Relaxed structures: Ir4Ni5

Films of Ir4Ni5 with (110) faces were cut to different thicknesses. Each has the bulk's composition, and bare surfaces. Indices refer to the conventional cell of the ordered crystal (I4/mmm). On the cubic axes of the simpler crystal in which Ni and Ir aren't told apart, (110) is of the type {100}. The in-plane lattice was held at the bulk's, and all atoms relaxed.

The (110) surface of Ir4Ni5 (I4/mmm), 5.5 Å film, relaxed in r2SCAN:
9
Lattice="5.8086 0.0061 0 -1.1321 3.4393 0 0 0 16.6539" pbc="T T F"
Ir 0 0 6.562
Ni 3.517 1.158 6.568
Ni 1.16 2.288 6.568
Ir 1.753 0.577 8.327
Ni -0.566 1.72 8.327
Ir 2.923 2.868 8.327
Ir 0 0 10.092
Ni 3.517 1.158 10.086
Ni 1.16 2.288 10.086

The (110) surface of Ir4Ni5 (I4/mmm), 5.5 Å film, relaxed in PBEsol:
9
Lattice="5.7845 0 0 -1.131 3.4359 0 0 0 16.6539" pbc="T T F"
Ir 0 0 6.565
Ni 3.5 1.152 6.574
Ni 1.154 2.284 6.574
Ir 1.744 0.574 8.327
Ni -0.566 1.718 8.327
Ir 2.91 2.862 8.327
Ir 0 0 10.089
Ni 3.5 1.152 10.08
Ni 1.154 2.284 10.08

The (110) surface of Ir4Ni5 (I4/mmm), 5.5 Å film, relaxed in r2SCAN+rVV10:
9
Lattice="5.7909 0.0073 0 -1.1279 3.4266 0 0 0 16.6539" pbc="T T F"
Ir 0 0 6.56
Ni 3.503 1.153 6.567
Ni 1.16 2.281 6.567
Ir 1.746 0.575 8.327
Ni -0.564 1.713 8.327
Ir 2.917 2.859 8.327
Ir 0 0 10.094
Ni 3.503 1.153 10.087
Ni 1.16 2.281 10.087

The (110) surface of Ir4Ni5 (I4/mmm), 11.0 Å film, relaxed in r2SCAN+rVV10:
18
Lattice="5.7909 0.0073 0 -1.1279 3.4266 0 0 0 22.1484" pbc="T T F"
Ir 0 0 6.551
Ni 3.512 1.156 6.567
Ni 1.151 2.278 6.567
Ir 1.738 0.572 8.306
Ni -0.564 1.713 8.316
Ir 2.925 2.862 8.306
Ir 0 0 10.149
Ni 3.48 1.146 10.163
Ni 1.183 2.288 10.163
Ni 1.747 0.575 11.986
Ir -0.564 1.713 12
Ni 2.916 2.859 11.986
Ni 0 0 13.832
Ir 3.488 1.148 13.843
Ir 1.174 2.286 13.843
Ni 1.715 0.565 15.582
Ir -0.564 1.713 15.597
Ni 2.948 2.869 15.582

The (110) surface of Ir4Ni5 (I4/mmm), 16.5 Å film, relaxed in r2SCAN:
27
Lattice="5.8086 0.0061 0 -1.1321 3.4393 0 0 0 27.643" pbc="T T F"
Ir 0 0 6.538
Ni 3.526 1.161 6.548
Ni 1.151 2.285 6.548
Ir 1.747 0.575 8.286
Ni -0.566 1.72 8.304
Ir 2.93 2.87 8.286
Ir 0 0 10.127
Ni 3.494 1.15 10.151
Ni 1.182 2.295 10.151
Ni 1.746 0.575 11.987
Ir -0.566 1.72 11.986
Ni 2.931 2.871 11.987
Ni 0 0 13.821
Ir 3.508 1.155 13.821
Ir 1.169 2.291 13.821
Ni 1.746 0.575 15.655
Ir -0.566 1.72 15.657
Ni 2.931 2.871 15.655
Ir 0 0 17.516
Ni 3.494 1.15 17.492
Ni 1.182 2.295 17.492
Ni -0.566 1.72 19.339
Ir 1.747 0.575 19.357
Ir 2.93 2.87 19.357
Ir 0 0 21.105
Ni 3.526 1.161 21.095
Ni 1.151 2.285 21.095

The (110) surface of Ir4Ni5 (I4/mmm), 16.5 Å film, relaxed in PBEsol:
27
Lattice="5.7845 0 0 -1.131 3.4359 0 0 0 27.643" pbc="T T F"
Ir 0 0 6.568
Ni 3.508 1.155 6.578
Ni 1.145 2.281 6.578
Ir 1.74 0.573 8.313
Ni -0.566 1.718 8.326
Ir 2.914 2.863 8.313
Ir 0 0 10.147
Ni 3.48 1.146 10.164
Ni 1.173 2.29 10.164
Ni 1.737 0.572 11.996
Ir -0.566 1.718 11.994
Ni 2.917 2.864 11.996
Ni 0 0 13.821
Ir 3.49 1.149 13.821
Ir 1.164 2.287 13.821
Ni 1.737 0.572 15.647
Ir -0.566 1.718 15.649
Ni 2.917 2.864 15.647
Ir 0 0 17.496
Ni 3.48 1.146 17.479
Ni 1.173 2.29 17.479
Ir 1.74 0.573 19.33
Ni -0.566 1.718 19.317
Ir 2.914 2.863 19.33
Ir 0 0 21.075
Ni 3.508 1.155 21.065
Ni 1.145 2.281 21.065

The (110) surface of Ir4Ni5 (I4/mmm), 16.5 Å film, relaxed in r2SCAN+rVV10:
27
Lattice="5.7909 0.0073 0 -1.1279 3.4266 0 0 0 27.643" pbc="T T F"
Ir 0 0 6.551
Ni 3.511 1.156 6.562
Ni 1.152 2.278 6.562
Ir 1.74 0.573 8.302
Ni -0.564 1.713 8.317
Ir 2.923 2.861 8.302
Ir 0 0 10.137
Ni 3.482 1.146 10.163
Ni 1.181 2.288 10.163
Ni 1.743 0.574 11.991
Ir -0.564 1.713 11.991
Ni 2.92 2.86 11.991
Ni 0 0 13.821
Ir 3.498 1.151 13.821
Ir 1.165 2.283 13.821
Ni 1.743 0.574 15.652
Ir -0.564 1.713 15.652
Ni 2.92 2.86 15.652
Ir 0 0 17.506
Ni 3.482 1.146 17.48
Ni 1.181 2.288 17.48
Ir 1.74 0.573 19.341
Ni -0.564 1.713 19.326
Ir 2.923 2.861 19.341
Ir 0 0 21.091
Ni 3.511 1.156 21.08
Ni 1.152 2.278 21.08

The (110) surface of Ir4Ni5 (I4/mmm), 22.0 Å film, relaxed in r2SCAN:
36
Lattice="5.8086 0.0061 0 -1.1321 3.4393 0 0 0 33.1375" pbc="T T F"
Ir 0 0 6.527
Ni 3.526 1.161 6.535
Ni 1.151 2.285 6.535
Ir 1.747 0.575 8.274
Ni -0.566 1.72 8.291
Ir 2.929 2.87 8.274
Ir 0 0 10.115
Ni 3.495 1.15 10.138
Ni 1.182 2.295 10.138
Ni 1.746 0.575 11.976
Ir -0.566 1.72 11.973
Ni 2.931 2.871 11.976
Ni 0 0 13.811
Ir 3.507 1.154 13.809
Ir 1.17 2.291 13.809
Ni 1.744 0.574 15.646
Ir -0.566 1.72 15.638
Ni 2.932 2.871 15.646
Ir 0 0 17.5
Ni 3.499 1.152 17.492
Ni 1.178 2.294 17.492
Ir 1.736 0.571 19.329
Ni -0.566 1.72 19.326
Ir 2.941 2.874 19.329
Ir 0 0 21.164
Ni 3.497 1.151 21.161
Ni 1.18 2.294 21.161
Ni 1.748 0.575 23
Ir -0.566 1.72 23.022
Ni 2.929 2.87 23
Ni 0 0 24.846
Ir 3.495 1.151 24.864
Ir 1.181 2.295 24.864
Ni 1.717 0.565 26.602
Ir -0.566 1.72 26.61
Ni 2.96 2.88 26.602

The (110) surface of Ir4Ni5 (I4/mmm), 22.0 Å film, relaxed in PBEsol:
36
Lattice="5.7845 0 0 -1.131 3.4359 0 0 0 33.1375" pbc="T T F"
Ir 0 0 6.569
Ni 3.509 1.155 6.578
Ni 1.145 2.281 6.578
Ir 1.74 0.573 8.313
Ni -0.566 1.718 8.327
Ir 2.914 2.863 8.313
Ir 0 0 10.147
Ni 3.481 1.146 10.164
Ni 1.173 2.29 10.164
Ni 1.737 0.572 11.997
Ir -0.566 1.718 11.993
Ni 2.917 2.864 11.997
Ni 0 0 13.823
Ir 3.489 1.149 13.821
Ir 1.164 2.287 13.821
Ni 1.736 0.571 15.65
Ir -0.566 1.718 15.643
Ni 2.918 2.865 15.65
Ir 0 0 17.494
Ni 3.483 1.147 17.488
Ni 1.17 2.289 17.488
Ir 1.73 0.569 19.316
Ni -0.566 1.718 19.314
Ir 2.924 2.866 19.316
Ir 0 0 21.145
Ni 3.482 1.146 21.14
Ni 1.171 2.29 21.14
Ni 1.738 0.572 22.974
Ir -0.566 1.718 22.99
Ni 2.915 2.864 22.974
Ni 0 0 24.811
Ir 3.479 1.145 24.825
Ir 1.174 2.291 24.825
Ni 1.71 0.563 26.56
Ir -0.566 1.718 26.568
Ni 2.943 2.873 26.56

The (110) surface of Ir4Ni5 (I4/mmm), 22.0 Å film, relaxed in r2SCAN+rVV10:
36
Lattice="5.7909 0.0073 0 -1.1279 3.4266 0 0 0 33.1375" pbc="T T F"
Ir 0 0 6.548
Ni 3.512 1.156 6.558
Ni 1.151 2.278 6.558
Ir 1.741 0.573 8.298
Ni -0.564 1.713 8.313
Ir 2.922 2.861 8.298
Ir 0 0 10.133
Ni 3.482 1.146 10.158
Ni 1.181 2.288 10.158
Ni 1.743 0.574 11.988
Ir -0.564 1.713 11.986
Ni 2.92 2.86 11.988
Ni 0 0 13.819
Ir 3.497 1.151 13.817
Ir 1.166 2.283 13.817
Ir -0.564 1.713 15.641
Ni 1.741 0.573 15.651
Ni 2.922 2.861 15.651
Ir 0 0 17.497
Ni 3.486 1.147 17.487
Ni 1.177 2.286 17.487
Ir 1.73 0.57 19.321
Ni -0.564 1.713 19.319
Ir 2.933 2.864 19.321
Ni 3.484 1.147 21.15
Ni 1.179 2.287 21.15
Ir 0 0 21.151
Ni 1.745 0.574 22.979
Ir -0.564 1.713 23.004
Ni 2.918 2.86 22.979
Ni 0 0 24.825
Ir 3.486 1.148 24.84
Ir 1.177 2.286 24.84
Ni 1.715 0.565 26.58
Ir -0.564 1.713 26.589
Ni 2.948 2.869 26.58
